Computed properties of TiCu2Ga (P63/mmc)

TiCu2Ga was derived from TiPt2Ga (P63/mmc) by replacing Pt by Cu.

Method
Structure relaxed by r2SCAN in our DFT code. Relaxed separately: the hybrid HSE06 (our DFT code) and PBEsol (our DFT code).

Computing times, on virtual CPUs of a shared AMD EPYC server
Method | k-points | One run
r2SCAN (our DFT code) | 11×11×5 | 52 s on 1 CPU
PBEsol (our DFT code) | 11×11×5 | 33 s on 1 CPU
MS0 (VASP) | 11×11×5 | not given
r2SCAN+SOC (our DFT code) | 11×11×5 | 1.8 min on 1 CPU
HSE06 (our DFT code) | 9×9×4 | 97 s on 6 CPUs
One run is the wall time to compute the 8-atom cell from scratch, at fixed geometry with those k-points, plus any analysis of its bands, orbitals and charges, which differs between methods.

The resistivity is only the part that phonons cause in a perfect, ordered crystal, by the Boltzmann equation with harmonic phonons and no thermal expansion. In tests, half of 74 compounds measured 1.1 to 2 times r2SCAN's value, or 1.2 to 2.1 times PBEsol's, in part from their defects. A quarter measured more, carbides often several times as much, and a few about a third less than was computed. The mean over directions is the inverse of the mean conductivity, and is near a polycrystal's value. HSE06 tends to make a metal's bands too wide and its moments too large, so a GGA is often nearer to measurement.

Properties
Property | r2SCAN | HSE06 | PBEsol
Formation energy (eV/atom) | −0.246 | −0.198 | −0.252
Volume per atom (Å³) | 13.78 | 13.95 | 13.58
Resistivity from phonons at 300 K (mean over directions), in μΩ cm | 40.0 | n/a | 35.0
Bulk modulus (GPa) | n/a | n/a | 147

It has no band gap in r2SCAN. It has none in HSE06 either.

Stability
At 0 K, r2SCAN finds no imaginary vibration in a supercell of 256 atoms.

Structure
The crystal is hexagonal (P63/mmc). Its primitive cell in JSON:
{"lattice_angstrom": [[4.0788, 0.0, 0.0], [-2.0394, 3.5323, 0.0], [0.0, 0.0, 7.6495]], "species": ["Ti", "Ti", "Ga", "Ga", "Cu", "Cu", "Cu", "Cu"], "fractional": [[0.3333, 0.6667, 0.25], [0.6667, 0.3333, 0.75], [0.0, 0.0, 0.0], [0.0, 0.0, 0.5], [0.3333, 0.6667, 0.5907], [0.6667, 0.3333, 0.4093], [0.6667, 0.3333, 0.0907], [0.3333, 0.6667, 0.9093]]}